Relaxed structures: VWZr2C4

In VWZr2C4, every V atom was replaced by Hf or Ta. Each began in the structure of VWZr2C4, and the atoms and the lattice relaxed within its symmetry.

VWZr2C4 (R-3m), relaxed in N12 (VASP):
{"group": "R-3m", "cell": {"a": 3.119, "c": 30.647}, "sites": [["C", "6c", 0, 0, 0.1304], ["C", "6c", 0, 0, 0.3727], ["V", "3b", 0, 0, 0.5], ["W", "3a", 0, 0, 0], ["Zr", "6c", 0, 0, 0.2478]]}

HfWZr2C4 (R-3m), relaxed in PBEsol (VASP):
{"group": "R-3m", "cell": {"a": 3.226, "c": 31.606}, "sites": [["C", "6c", 0, 0, 0.1244], ["C", "6c", 0, 0, 0.3707], ["Hf", "3b", 0, 0, 0.5], ["W", "3a", 0, 0, 0], ["Zr", "6c", 0, 0, 0.2521]]}

HfWZr2C4 (R-3m), relaxed in N12 (VASP):
{"group": "R-3m", "cell": {"a": 3.203, "c": 31.401}, "sites": [["C", "6c", 0, 0, 0.1245], ["C", "6c", 0, 0, 0.3707], ["Hf", "3b", 0, 0, 0.5], ["W", "3a", 0, 0, 0], ["Zr", "6c", 0, 0, 0.2522]]}

TaWZr2C4 (R-3m), relaxed in PBEsol (VASP):
{"group": "R-3m", "cell": {"a": 3.19, "c": 31.385}, "sites": [["C", "6c", 0, 0, 0.1267], ["C", "6c", 0, 0, 0.3712], ["Ta", "3b", 0, 0, 0.5], ["W", "3a", 0, 0, 0], ["Zr", "6c", 0, 0, 0.2512]]}

TaWZr2C4 (R-3m), relaxed in N12 (VASP):
{"group": "R-3m", "cell": {"a": 3.167, "c": 31.187}, "sites": [["C", "6c", 0, 0, 0.1267], ["C", "6c", 0, 0, 0.3713], ["Ta", "3b", 0, 0, 0.5], ["W", "3a", 0, 0, 0], ["Zr", "6c", 0, 0, 0.2512]]}

TaWZr2C4 (R-3m), held on the lattice of VWZr2C4, relaxed in r2SCAN (VASP):
{"group": "R-3m", "cell": {"a": 3.164, "c": 31.081}, "sites": [["C", "6c", 0, 0, 0.1266], ["C", "6c", 0, 0, 0.3714], ["Ta", "3b", 0, 0, 0.5], ["W", "3a", 0, 0, 0], ["Zr", "6c", 0, 0, 0.2512]]}

TaWZr2C4 (R-3m), held on the lattice of VWZr2C4, relaxed in PBEsol (VASP):
{"group": "R-3m", "cell": {"a": 3.14, "c": 30.864}, "sites": [["C", "6c", 0, 0, 0.1266], ["C", "6c", 0, 0, 0.3714], ["Ta", "3b", 0, 0, 0.5], ["W", "3a", 0, 0, 0], ["Zr", "6c", 0, 0, 0.2512]]}

TaWZr2C4 (R-3m), held on the lattice of VWZr2C4, relaxed in N12 (VASP):
{"group": "R-3m", "cell": {"a": 3.119, "c": 30.65}, "sites": [["C", "6c", 0, 0, 0.1266], ["C", "6c", 0, 0, 0.3715], ["Ta", "3b", 0, 0, 0.5], ["W", "3a", 0, 0, 0], ["Zr", "6c", 0, 0, 0.2511]]}
